Relaxed structures: HfAuCuZn

In HfAuCuZn, every Hf atom was replaced by Ti, Zr or Ta. Each began in the structure of HfAuCuZn, and the atoms and the lattice relaxed within its symmetry.

HfAuCuZn (F-43m), relaxed in WC (GPAW):
{"group": "F-43m", "cell": {"a": 6.336}, "sites": [["Au", "4d", 0.25, 0.25, 0.75], ["Cu", "4c", 0.25, 0.25, 0.25], ["Hf", "4a", 0, 0, 0], ["Zn", "4b", 0, 0, 0.5]]}

HfAuCuZn (F-43m), relaxed in rMS-RPBEl (VASP):
{"group": "F-43m", "cell": {"a": 6.343}, "sites": [["Au", "4d", 0.25, 0.25, 0.75], ["Cu", "4c", 0.25, 0.25, 0.25], ["Hf", "4a", 0, 0, 0], ["Zn", "4b", 0, 0, 0.5]]}

HfAuCuZn (F-43m), relaxed in r2SCAN+SOC (our DFT code):
{"group": "F-43m", "cell": {"a": 6.341}, "sites": [["Au", "4d", 0.25, 0.25, 0.75], ["Cu", "4c", 0.25, 0.25, 0.25], ["Hf", "4a", 0, 0, 0], ["Zn", "4b", 0, 0, 0.5]]}

HfAuCuZn (F-43m), relaxed in HSE06 (our DFT code):
{"group": "F-43m", "cell": {"a": 6.385}, "sites": [["Au", "4d", 0.25, 0.25, 0.75], ["Cu", "4c", 0.25, 0.25, 0.25], ["Hf", "4a", 0, 0, 0], ["Zn", "4b", 0, 0, 0.5]]}

HfAuCuZn (F-43m), relaxed in HSEsol (our DFT code):
{"group": "F-43m", "cell": {"a": 6.32}, "sites": [["Au", "4d", 0.25, 0.25, 0.75], ["Cu", "4c", 0.25, 0.25, 0.25], ["Hf", "4a", 0, 0, 0], ["Zn", "4b", 0, 0, 0.5]]}

HfAuCuZn (F-43m), relaxed in LDA (SIESTA):
{"group": "F-43m", "cell": {"a": 6.227}, "sites": [["Au", "4d", 0.25, 0.25, 0.75], ["Cu", "4c", 0.25, 0.25, 0.25], ["Hf", "4a", 0, 0, 0], ["Zn", "4b", 0, 0, 0.5]]}

TiAuCuZn (F-43m), relaxed in PBEsol (our DFT code):
{"group": "F-43m", "cell": {"a": 6.141}, "sites": [["Au", "4d", 0.25, 0.25, 0.75], ["Cu", "4c", 0.25, 0.25, 0.25], ["Ti", "4a", 0, 0, 0], ["Zn", "4b", 0, 0, 0.5]]}

TiAuCuZn (F-43m), relaxed in WC (GPAW):
{"group": "F-43m", "cell": {"a": 6.16}, "sites": [["Au", "4d", 0.25, 0.25, 0.75], ["Cu", "4c", 0.25, 0.25, 0.25], ["Ti", "4a", 0, 0, 0], ["Zn", "4b", 0, 0, 0.5]]}

TiAuCuZn (F-43m), relaxed in rMS-RPBEl (VASP):
{"group": "F-43m", "cell": {"a": 6.184}, "sites": [["Au", "4d", 0.25, 0.25, 0.75], ["Cu", "4c", 0.25, 0.25, 0.25], ["Ti", "4a", 0, 0, 0], ["Zn", "4b", 0, 0, 0.5]]}

TiAuCuZn (F-43m), relaxed in r2SCAN+SOC (our DFT code):
{"group": "F-43m", "cell": {"a": 6.168}, "sites": [["Au", "4d", 0.25, 0.25, 0.75], ["Cu", "4c", 0.25, 0.25, 0.25], ["Ti", "4a", 0, 0, 0], ["Zn", "4b", 0, 0, 0.5]]}

TiAuCuZn (F-43m), relaxed in HSE06 (our DFT code):
{"group": "F-43m", "cell": {"a": 6.197}, "sites": [["Au", "4d", 0.25, 0.25, 0.75], ["Cu", "4c", 0.25, 0.25, 0.25], ["Ti", "4a", 0, 0, 0], ["Zn", "4b", 0, 0, 0.5]]}

TiAuCuZn (F-43m), relaxed in HSEsol (our DFT code):
{"group": "F-43m", "cell": {"a": 6.132}, "sites": [["Au", "4d", 0.25, 0.25, 0.75], ["Cu", "4c", 0.25, 0.25, 0.25], ["Ti", "4a", 0, 0, 0], ["Zn", "4b", 0, 0, 0.5]]}

TiAuCuZn (F-43m), relaxed in LDA (SIESTA):
{"group": "F-43m", "cell": {"a": 6.074}, "sites": [["Au", "4d", 0.25, 0.25, 0.75], ["Cu", "4c", 0.25, 0.25, 0.25], ["Ti", "4a", 0, 0, 0], ["Zn", "4b", 0, 0, 0.5]]}

ZrAuCuZn (F-43m), relaxed in PBEsol (our DFT code):
{"group": "F-43m", "cell": {"a": 6.348}, "sites": [["Au", "4d", 0.25, 0.25, 0.75], ["Cu", "4c", 0.25, 0.25, 0.25], ["Zn", "4b", 0, 0, 0.5], ["Zr", "4a", 0, 0, 0]]}

ZrAuCuZn (F-43m), relaxed in WC (GPAW):
{"group": "F-43m", "cell": {"a": 6.362}, "sites": [["Au", "4d", 0.25, 0.25, 0.75], ["Cu", "4c", 0.25, 0.25, 0.25], ["Zn", "4b", 0, 0, 0.5], ["Zr", "4a", 0, 0, 0]]}

ZrAuCuZn (F-43m), relaxed in rMS-RPBEl (VASP):
{"group": "F-43m", "cell": {"a": 6.391}, "sites": [["Au", "4d", 0.25, 0.25, 0.75], ["Cu", "4c", 0.25, 0.25, 0.25], ["Zn", "4b", 0, 0, 0.5], ["Zr", "4a", 0, 0, 0]]}

ZrAuCuZn (F-43m), relaxed in r2SCAN+SOC (our DFT code):
{"group": "F-43m", "cell": {"a": 6.385}, "sites": [["Au", "4d", 0.25, 0.25, 0.75], ["Cu", "4c", 0.25, 0.25, 0.25], ["Zn", "4b", 0, 0, 0.5], ["Zr", "4a", 0, 0, 0]]}

ZrAuCuZn (F-43m), relaxed in HSE06 (our DFT code):
{"group": "F-43m", "cell": {"a": 6.412}, "sites": [["Au", "4d", 0.25, 0.25, 0.75], ["Cu", "4c", 0.25, 0.25, 0.25], ["Zn", "4b", 0, 0, 0.5], ["Zr", "4a", 0, 0, 0]]}

ZrAuCuZn (F-43m), relaxed in HSEsol (our DFT code):
{"group": "F-43m", "cell": {"a": 6.348}, "sites": [["Au", "4d", 0.25, 0.25, 0.75], ["Cu", "4c", 0.25, 0.25, 0.25], ["Zn", "4b", 0, 0, 0.5], ["Zr", "4a", 0, 0, 0]]}

ZrAuCuZn (F-43m), relaxed in LDA (SIESTA):
{"group": "F-43m", "cell": {"a": 6.268}, "sites": [["Au", "4d", 0.25, 0.25, 0.75], ["Cu", "4c", 0.25, 0.25, 0.25], ["Zn", "4b", 0, 0, 0.5], ["Zr", "4a", 0, 0, 0]]}

TaAuCuZn (F-43m), relaxed in PBEsol (our DFT code):
{"group": "F-43m", "cell": {"a": 6.223}, "sites": [["Au", "4d", 0.25, 0.25, 0.75], ["Cu", "4c", 0.25, 0.25, 0.25], ["Ta", "4a", 0, 0, 0], ["Zn", "4b", 0, 0, 0.5]]}

TaAuCuZn (F-43m), relaxed in WC (GPAW):
{"group": "F-43m", "cell": {"a": 6.245}, "sites": [["Au", "4d", 0.25, 0.25, 0.75], ["Cu", "4c", 0.25, 0.25, 0.25], ["Ta", "4a", 0, 0, 0], ["Zn", "4b", 0, 0, 0.5]]}

TaAuCuZn (F-43m), relaxed in rMS-RPBEl (VASP):
{"group": "F-43m", "cell": {"a": 6.245}, "sites": [["Au", "4d", 0.25, 0.25, 0.75], ["Cu", "4c", 0.25, 0.25, 0.25], ["Ta", "4a", 0, 0, 0], ["Zn", "4b", 0, 0, 0.5]]}

TaAuCuZn (F-43m), relaxed in r2SCAN+SOC (our DFT code):
{"group": "F-43m", "cell": {"a": 6.246}, "sites": [["Au", "4d", 0.25, 0.25, 0.75], ["Cu", "4c", 0.25, 0.25, 0.25], ["Ta", "4a", 0, 0, 0], ["Zn", "4b", 0, 0, 0.5]]}

TaAuCuZn (F-43m), relaxed in HSE06 (our DFT code):
{"group": "F-43m", "cell": {"a": 6.274}, "sites": [["Au", "4d", 0.25, 0.25, 0.75], ["Cu", "4c", 0.25, 0.25, 0.25], ["Ta", "4a", 0, 0, 0], ["Zn", "4b", 0, 0, 0.5]]}

TaAuCuZn (F-43m), relaxed in HSEsol (our DFT code):
{"group": "F-43m", "cell": {"a": 6.216}, "sites": [["Au", "4d", 0.25, 0.25, 0.75], ["Cu", "4c", 0.25, 0.25, 0.25], ["Ta", "4a", 0, 0, 0], ["Zn", "4b", 0, 0, 0.5]]}

TaAuCuZn (F-43m), relaxed in LDA (SIESTA):
{"group": "F-43m", "cell": {"a": 6.152}, "sites": [["Au", "4d", 0.25, 0.25, 0.75], ["Cu", "4c", 0.25, 0.25, 0.25], ["Ta", "4a", 0, 0, 0], ["Zn", "4b", 0, 0, 0.5]]}

TaAuCuZn (F-43m), held on the lattice of HfAuCuZn, relaxed in r2SCAN (our DFT code):
{"group": "F-43m", "cell": {"a": 6.351}, "sites": [["Au", "4d", 0.25, 0.25, 0.75], ["Cu", "4c", 0.25, 0.25, 0.25], ["Ta", "4a", 0, 0, 0], ["Zn", "4b", 0, 0, 0.5]]}

TaAuCuZn (F-43m), held on the lattice of HfAuCuZn, relaxed in PBEsol (our DFT code):
{"group": "F-43m", "cell": {"a": 6.316}, "sites": [["Au", "4d", 0.25, 0.25, 0.75], ["Cu", "4c", 0.25, 0.25, 0.25], ["Ta", "4a", 0, 0, 0], ["Zn", "4b", 0, 0, 0.5]]}

TaAuCuZn (F-43m), held on the lattice of HfAuCuZn, relaxed in WC (GPAW):
{"group": "F-43m", "cell": {"a": 6.336}, "sites": [["Au", "4d", 0.25, 0.25, 0.75], ["Cu", "4c", 0.25, 0.25, 0.25], ["Ta", "4a", 0, 0, 0], ["Zn", "4b", 0, 0, 0.5]]}

TaAuCuZn (F-43m), held on the lattice of HfAuCuZn, relaxed in rMS-RPBEl (VASP):
{"group": "F-43m", "cell": {"a": 6.343}, "sites": [["Au", "4d", 0.25, 0.25, 0.75], ["Cu", "4c", 0.25, 0.25, 0.25], ["Ta", "4a", 0, 0, 0], ["Zn", "4b", 0, 0, 0.5]]}

TaAuCuZn (F-43m), held on the lattice of HfAuCuZn, relaxed in r2SCAN+SOC (our DFT code):
{"group": "F-43m", "cell": {"a": 6.341}, "sites": [["Au", "4d", 0.25, 0.25, 0.75], ["Cu", "4c", 0.25, 0.25, 0.25], ["Ta", "4a", 0, 0, 0], ["Zn", "4b", 0, 0, 0.5]]}

TaAuCuZn (F-43m), held on the lattice of HfAuCuZn, relaxed in HSE06 (our DFT code):
{"group": "F-43m", "cell": {"a": 6.385}, "sites": [["Au", "4d", 0.25, 0.25, 0.75], ["Cu", "4c", 0.25, 0.25, 0.25], ["Ta", "4a", 0, 0, 0], ["Zn", "4b", 0, 0, 0.5]]}

TaAuCuZn (F-43m), held on the lattice of HfAuCuZn, relaxed in HSEsol (our DFT code):
{"group": "F-43m", "cell": {"a": 6.32}, "sites": [["Au", "4d", 0.25, 0.25, 0.75], ["Cu", "4c", 0.25, 0.25, 0.25], ["Ta", "4a", 0, 0, 0], ["Zn", "4b", 0, 0, 0.5]]}

TaAuCuZn (F-43m), held on the lattice of HfAuCuZn, relaxed in LDA (SIESTA):
{"group": "F-43m", "cell": {"a": 6.227}, "sites": [["Au", "4d", 0.25, 0.25, 0.75], ["Cu", "4c", 0.25, 0.25, 0.25], ["Ta", "4a", 0, 0, 0], ["Zn", "4b", 0, 0, 0.5]]}
